Ca2MnZnO6 (P4/mmm)

This crystal was built from Ca2MnCoO6 (P4/mmm; itself made from SrFeO3 by substitution) by replacing Co by Zn.

Method
The geometry is from PBEsol (VASP, 520 eV cutoff) under symmetry constraints. Values from the machine-learned potential PET-OMat-S follow a separate relaxation.

Computing times, on virtual CPUs of a shared server
Method | k-points | One run
PBEsol (VASP) | 8×8×4 | 4 min on 2 CPUs
PET-OMat-S | n/a | under 1 s on 1 CPU
One run is the wall time to compute the 10-atom cell from scratch, at fixed geometry with those k-points, plus any analysis of its bands, orbitals and charges, which differs between methods.

A machine-learned potential finds that this structure, once disturbed, distorts and gains at least 77 meV per atom. The density of states is a broadened average over interpolated bands, and can be 20% or more from the value at the Fermi level itself. PBEsol often misses the gap of magnetic compounds like this one. The formation energy's elemental references include antiferromagnetic fcc Mn. The spins were started parallel, and another order may lie lower.

Structure
data_Ca2MnZnO6
_symmetry_space_group_name_H-M 'P4/mmm'
_symmetry_Int_Tables_number 123
_cell_length_a 3.727
_cell_length_b 3.727
_cell_length_c 7.764
_cell_angle_alpha 90
_cell_angle_beta 90
_cell_angle_gamma 90
loop_
_atom_site_label
_atom_site_fract_x
_atom_site_fract_y
_atom_site_fract_z
O1 0.5 0.5 0.2319
O2 0 0.5 0
O3 0 0.5 0.5
Ca1 0 0 0.2654
Mn1 0.5 0.5 0
Zn1 0.5 0.5 0.5

Properties
Property | Method and value
Formation energy (eV/atom) | PBEsol gives −1.943
Spin moment per atom (μB) | PBEsol gives 0.20
Volume per atom (Å³) | PBEsol gives 10.79, PET-OMat-S gives 11.52
Bulk modulus (GPa) | PET-OMat-S gives 122
Density of states at E_F (states/eV per atom) | PBEsol gives 0.80

It has no band gap in PBEsol, and the states at the Fermi level are mainly O p and Mn d.

Stability
At 0 K, PET-OMat-S finds it unstable, with imaginary vibration at the zone centre (down to 71i cm⁻¹).